Relaxed structures: HfNb2Ge

Films of HfNb2Ge with (001) faces were cut to different thicknesses. Each has the bulk's composition, and bare surfaces. Indices refer to the conventional cell of the ordered crystal (Cmcm). The in-plane lattice was held at the bulk's, and all atoms relaxed.

HfNb2Ge (Cmcm), relaxed in PBEsol:
{"group": "Cmcm", "cell": {"a": 3.575, "b": 19.623, "c": 4.059}, "sites": [["Ge", "4c", 0, 0.336, 0.75], ["Hf", "4c", 0, 0.1957, 0.75], ["Nb", "4c", 0, 0.059, 0.25], ["Nb", "4c", 0, 0.4341, 0.25]]}

The (001) surface of HfNb2Ge (Cmcm), 4.1 Å film, relaxed in r2SCAN:
8
Lattice="10.0635 -0.0173 0 -0.6526 3.5822 0 0 0 15.0296" pbc="T T F"
Ge 6.599 1.202 6.333
Nb 1.14 2.058 6.583
Nb 8.314 3.365 6.598
Hf 3.818 0.695 6.732
Hf 5.593 2.869 8.298
Nb 1.097 0.2 8.432
Nb 8.271 1.507 8.447
Ge 2.812 2.363 8.696

The (001) surface of HfNb2Ge (Cmcm), 4.1 Å film, relaxed in PBEsol:
8
Lattice="9.9729 0 0 -0.6406 3.5168 0 0 0 15.0296" pbc="T T F"
Ge 6.65 1.211 6.242
Nb 8.336 3.335 6.448
Nb 0.975 1.994 6.608
Hf 3.744 0.682 6.892
Hf 5.588 2.835 8.138
Nb 8.357 1.522 8.421
Nb 0.997 0.182 8.582
Ge 2.682 2.305 8.788

The (001) surface of HfNb2Ge (Cmcm), 6.1 Å film, relaxed in r2SCAN:
12
Lattice="10.0635 -0.0173 0 -0.6526 3.5822 0 0 0 17.0593" pbc="T T F"
Ge 6.598 1.202 6.507
Nb 0.858 2.007 6.489
Nb 8.327 3.367 6.46
Hf 3.804 0.693 6.708
Nb 1.18 0.215 8.53
Nb 8.515 1.551 8.53
Ge 2.801 2.361 8.53
Hf 5.547 2.861 8.53
Hf 3.804 0.693 10.351
Ge 6.598 1.202 10.553
Nb 0.858 2.007 10.571
Nb 8.327 3.367 10.599

The (001) surface of HfNb2Ge (Cmcm), 6.1 Å film, relaxed in PBEsol:
12
Lattice="9.9729 0 0 -0.6406 3.5168 0 0 0 17.0593" pbc="T T F"
Ge 6.543 1.192 6.496
Nb 0.848 1.971 6.487
Nb 8.279 3.325 6.452
Hf 3.766 0.686 6.698
Nb 1.155 0.21 8.53
Nb 8.441 1.538 8.53
Ge 2.776 2.322 8.53
Hf 5.495 2.818 8.53
Hf 3.766 0.686 10.361
Ge 6.543 1.192 10.563
Nb 0.848 1.971 10.572
Nb 8.279 3.325 10.608

The (001) surface of HfNb2Ge (Cmcm), 8.1 Å film, relaxed in r2SCAN:
16
Lattice="10.0635 -0.0173 0 -0.6526 3.5822 0 0 0 19.0889" pbc="T T F"
Nb 8.371 3.375 6.431
Ge 6.593 1.201 6.451
Nb 0.971 2.027 6.5
Hf 3.847 0.701 6.771
Nb 8.523 1.553 8.408
Nb 1.191 0.217 8.5
Hf 5.577 2.867 8.517
Ge 2.821 2.364 8.648
Ge 6.59 1.201 10.441
Hf 3.834 0.698 10.572
Nb 8.22 3.348 10.589
Nb 0.888 2.012 10.681
Hf 5.564 2.864 12.318
Nb 8.44 1.538 12.589
Ge 2.818 2.364 12.638
Nb 1.04 0.189 12.658

The (001) surface of HfNb2Ge (Cmcm), 8.1 Å film, relaxed in PBEsol:
16
Lattice="9.9729 0 0 -0.6406 3.5168 0 0 0 19.0889" pbc="T T F"
Ge 6.553 1.194 6.421
Nb 8.337 3.336 6.424
Nb 0.957 1.991 6.505
Hf 3.814 0.695 6.78
Nb 8.453 1.54 8.408
Nb 1.173 0.214 8.507
Hf 5.529 2.824 8.497
Ge 2.799 2.327 8.665
Ge 6.533 1.19 10.423
Hf 3.803 0.693 10.592
Nb 8.16 3.303 10.582
Nb 0.88 1.977 10.681
Hf 5.518 2.822 12.309
Nb 8.375 1.526 12.584
Nb 0.995 0.181 12.665
Ge 2.78 2.323 12.668
